Relaxed structures: Au4In5Sn3

In Au4In5Sn3, one In atom in 15 (site 3 of 5) was replaced by Al, Ga or Cd. All runs used one cell of 36 atoms, in which the atoms and the lattice relaxed.

Au4In5Sn3 (Cm), relaxed in r2SCAN:
{"group": "Cm", "cell": {"a": 8.095, "b": 4.683, "c": 15.578, "beta": 100.07}, "sites": [["Au", "2a", 0.0005, 0.5, 0.5001], ["Au", "2a", 0.2496, 0.5, 0.2515], ["Au", "2a", 0.25, 0, 0.748], ["Au", "2a", 0.4999, 0.5, 0.0004], ["In", "2a", 0.062, 0, 0.1876], ["In", "2a", 0.1869, 0, 0.5602], ["In", "2a", 0.3114, 0, 0.9342], ["In", "2a", 0.3139, 0.5, 0.4402], ["In", "2a", 0.4386, 0.5, 0.8145], ["Sn", "2a", 0.063, 0.5, 0.6866], ["Sn", "2a", 0.1871, 0.5, 0.0628], ["Sn", "2a", 0.4372, 0, 0.3141]]}

Au4In5Sn3 (Cm), relaxed in PBEsol:
{"group": "Cm", "cell": {"a": 8.052, "b": 4.656, "c": 15.502, "beta": 100.12}, "sites": [["Au", "2a", 0, 0, 0.9996], ["Au", "2a", 0.2501, 0, 0.7486], ["Au", "2a", 0.2502, 0.5, 0.252], ["Au", "2a", 0.4996, 0, 0.4998], ["In", "2a", 0.0615, 0, 0.1855], ["In", "2a", 0.1864, 0, 0.5599], ["In", "2a", 0.1886, 0.5, 0.0658], ["In", "2a", 0.3131, 0.5, 0.4398], ["In", "2a", 0.4379, 0.5, 0.8124], ["Sn", "2a", 0.0625, 0.5, 0.686], ["Sn", "2a", 0.3127, 0, 0.9372], ["Sn", "2a", 0.4374, 0, 0.3133]]}

Al substituting for In (site 3 of 5) in Au4In5Sn3 (Cm), 1 in 15, relaxed in r2SCAN:
36
Lattice="-0.009 8.0813 0.0023 6.9851 4.0328 0.0047 -2.3353 -1.3483 -15.2824" pbc="T T T"
Au 4.645 2.682 -15.269
Sn 0.001 0.001 -14.318
Sn 2.32 4.04 -14.317
Sn 4.649 8.071 -14.315
In -0.005 2.692 -12.41
In 4.655 2.688 -12.398
In 2.32 6.731 -12.408
Au 0.013 0.008 -11.418
Au 2.314 4.047 -11.419
Au 4.653 8.062 -11.417
Sn 2.349 1.356 -10.453
Sn -0.021 5.398 -10.449
Sn 4.656 5.364 -10.447
In 0.046 0.026 -8.52
In 2.261 4.067 -8.52
In 4.643 8.006 -8.517
Au 2.462 1.421 -7.592
Au 4.647 5.217 -7.585
Au -0.152 5.464 -7.588
In -0.007 2.692 -6.742
Al 4.655 2.687 -6.725
In 2.319 6.73 -6.74
Sn 2.326 1.343 -4.803
Sn -0.023 5.387 -4.801
Sn 4.645 5.368 -4.798
Au 4.649 2.684 -4.003
Au -0.011 2.688 -3.862
Au 2.313 6.728 -3.86
In 2.335 4.028 -2.852
In -0.019 -0.011 -2.846
In 4.647 8.09 -2.849
In 4.657 2.689 -1.065
In -0.003 2.692 -1.011
In 2.321 6.732 -1.008
Au 2.336 4.035 -0.004
Au 4.653 8.087 -0.001

Al substituting for In (site 3 of 5) in Au4In5Sn3 (Cm), 1 in 15, relaxed in PBEsol:
36
Lattice="-0.0093 8.0362 0.0041 6.9456 4.01 0.0082 -2.328 -1.3441 -15.2188" pbc="T T T"
Au 4.613 2.663 -15.202
Sn -0.006 -0.003 -14.255
Sn 2.3 4.012 -14.254
Sn 4.615 8.022 -14.249
In -0.011 2.674 -12.357
In 2.301 6.69 -12.353
In 4.623 2.669 -12.345
Au 0.006 0.004 -11.371
Au 2.295 4.021 -11.371
Au 4.62 8.013 -11.367
Sn 2.329 1.345 -10.409
Sn 4.623 5.33 -10.4
Sn -0.027 5.365 -10.405
In 0.045 0.026 -8.488
In 2.247 4.042 -8.487
In 4.615 7.961 -8.483
Au 2.438 1.408 -7.56
Au 4.619 5.195 -7.552
Au -0.146 5.429 -7.556
In -0.01 2.675 -6.711
Al 4.625 2.67 -6.694
In 2.303 6.69 -6.707
Sn 2.31 1.334 -4.779
Sn 4.618 5.342 -4.773
Sn -0.02 5.355 -4.777
Au 4.624 2.67 -3.979
Au -0.01 2.673 -3.844
Au 2.301 6.691 -3.84
In -0.019 -0.011 -2.833
In 2.323 4.005 -2.835
In 4.62 8.045 -2.831
In 4.629 2.672 -1.055
In -0.004 2.677 -1.006
In 2.307 6.694 -1.002
Au 2.32 4.012 0.001
Au 4.625 8.039 0.005

Ga substituting for In (site 3 of 5) in Au4In5Sn3 (Cm), 1 in 15, relaxed in r2SCAN:
36
Lattice="-0.0078 8.0832 0.0038 6.9885 4.0348 0.0076 -2.3415 -1.3518 -15.3106" pbc="T T T"
Au 4.641 2.68 -15.299
Sn -0.007 -0.004 -14.344
Sn 2.316 4.038 -14.341
Sn 4.647 8.07 -14.337
In -0.008 2.69 -12.434
In 4.652 2.686 -12.426
In 2.318 6.731 -12.43
Au 0.002 0.001 -11.445
Au 2.317 4.043 -11.442
Au 4.652 8.069 -11.438
Sn 2.338 1.35 -10.474
Sn -0.018 5.394 -10.473
Sn 4.654 5.371 -10.469
In 0.016 0.009 -8.542
In 2.292 4.049 -8.54
In 4.644 8.044 -8.536
Au 2.4 1.385 -7.619
Au 4.648 5.289 -7.615
Au -0.092 5.43 -7.618
In -0.008 2.691 -6.738
Ga 4.655 2.687 -6.748
In 2.319 6.731 -6.734
Sn 2.333 1.347 -4.809
Sn -0.028 5.391 -4.808
Sn 4.647 5.364 -4.805
Au -0.011 2.689 -3.863
Au 4.652 2.686 -3.946
Au 2.315 6.73 -3.859
In -0.009 -0.005 -2.853
In 2.326 4.035 -2.854
In 4.649 8.08 -2.85
In -0.004 2.693 -1.011
In 4.658 2.689 -1.049
In 2.322 6.733 -1.008
Au 2.335 4.036 -0.001
Au 4.655 8.088 0.003

Ga substituting for In (site 3 of 5) in Au4In5Sn3 (Cm), 1 in 15, relaxed in PBEsol:
36
Lattice="-0.0074 8.0388 0.0057 6.9507 4.013 0.0115 -2.3352 -1.3482 -15.2375" pbc="T T T"
Au 4.611 2.662 -15.221
Sn -0.014 -0.008 -14.274
Sn 2.297 4.011 -14.269
Sn 4.614 8.023 -14.263
In -0.015 2.672 -12.373
In 4.621 2.668 -12.363
In 2.299 6.69 -12.367
Au -0.005 -0.003 -11.391
Au 2.298 4.016 -11.386
Au 4.619 8.021 -11.38
Sn 2.318 1.338 -10.422
Sn 4.622 5.337 -10.417
Sn -0.025 5.36 -10.422
In 0.015 0.009 -8.504
In 2.276 4.026 -8.5
In 4.617 7.997 -8.494
Au 2.384 1.377 -7.58
Au 4.62 5.26 -7.575
Au -0.093 5.397 -7.581
In -0.011 2.674 -6.705
Ga 4.626 2.671 -6.706
In 2.303 6.692 -6.699
Sn 2.321 1.34 -4.782
Sn 4.622 5.336 -4.777
Sn -0.026 5.361 -4.783
Au 4.627 2.672 -3.919
Au -0.01 2.674 -3.845
Au 2.304 6.693 -3.839
In -0.009 -0.005 -2.838
In 2.313 4.013 -2.836
In 4.624 8.036 -2.831
In -0.004 2.678 -1.006
In 4.632 2.675 -1.038
In 2.31 6.696 -1.001
Au 2.321 4.014 0.003
Au 4.629 8.041 0.009

Cd substituting for In (site 3 of 5) in Au4In5Sn3 (Cm), 1 in 15, relaxed in r2SCAN:
36
Lattice="-0.0114 8.1089 0.0052 7.0055 4.0446 0.0103 -2.3517 -1.3578 -15.2954" pbc="T T T"
Au -0.026 2.697 -15.286
Au 2.311 6.738 -15.28
Sn -0.015 -0.008 -14.332
Sn 2.319 4.038 -14.329
Sn 4.646 8.098 -14.324
In -0.019 2.697 -12.418
In 4.66 2.69 -12.413
In 2.315 6.744 -12.413
Au -0.016 -0.009 -11.434
Au 2.326 4.037 -11.432
Au 4.648 8.105 -11.426
Sn 2.312 1.335 -10.474
Sn -0.007 5.392 -10.483
Sn 4.655 5.407 -10.477
In -0.051 -0.029 -8.537
In 2.363 4.02 -8.533
In 4.652 8.146 -8.528
Au 2.302 1.329 -7.64
Au 0.009 5.386 -7.649
Au 4.658 5.423 -7.644
In -0.013 2.699 -6.725
Cd 4.665 2.693 -6.716
In 2.32 6.748 -6.72
Sn 2.354 1.359 -4.806
Sn -0.038 5.417 -4.81
Sn 4.661 5.367 -4.805
Au -0.01 2.701 -3.868
Au 2.323 6.749 -3.862
Au 4.665 2.694 -3.818
In 0.007 0.004 -2.852
In 2.316 4.054 -2.843
In 4.658 8.088 -2.838
In -0.005 2.704 -1.011
In 4.669 2.696 -0.984
In 2.328 6.753 -1.006
Au 0.008 0.005 -0.003

Cd substituting for In (site 3 of 5) in Au4In5Sn3 (Cm), 1 in 15, relaxed in PBEsol:
36
Lattice="-0.0099 8.0632 0.0072 6.9681 4.023 0.0143 -2.3458 -1.3544 -15.2136" pbc="T T T"
Au -0.032 2.677 -15.202
Au 2.293 6.697 -15.194
Sn -0.022 -0.013 -14.253
Sn 2.3 4.012 -14.249
Sn 4.615 8.048 -14.242
In -0.023 2.678 -12.349
In 4.629 2.672 -12.341
In 2.298 6.704 -12.342
Au -0.022 -0.013 -11.372
Au 2.308 4.013 -11.368
Au 4.619 8.056 -11.361
Sn 2.294 1.325 -10.419
Sn -0.012 5.358 -10.425
Sn 4.625 5.374 -10.418
In -0.054 -0.031 -8.489
In 2.348 3.997 -8.484
In 4.625 8.098 -8.477
Au 2.288 1.321 -7.597
Au 0.005 5.354 -7.605
Au 4.63 5.39 -7.597
In -0.015 2.682 -6.69
Cd 4.636 2.677 -6.679
In 2.305 6.709 -6.682
Sn 2.342 1.352 -4.779
Sn 4.636 5.336 -4.775
Sn -0.038 5.387 -4.782
Au -0.01 2.686 -3.847
Au 4.641 2.679 -3.8
Au 2.311 6.712 -3.839
In 0.006 0.003 -2.835
In 2.304 4.031 -2.825
In 4.633 8.043 -2.818
In -0.004 2.688 -1.004
In 4.645 2.682 -0.978
In 2.316 6.716 -0.997
Au 0.006 0.004 0
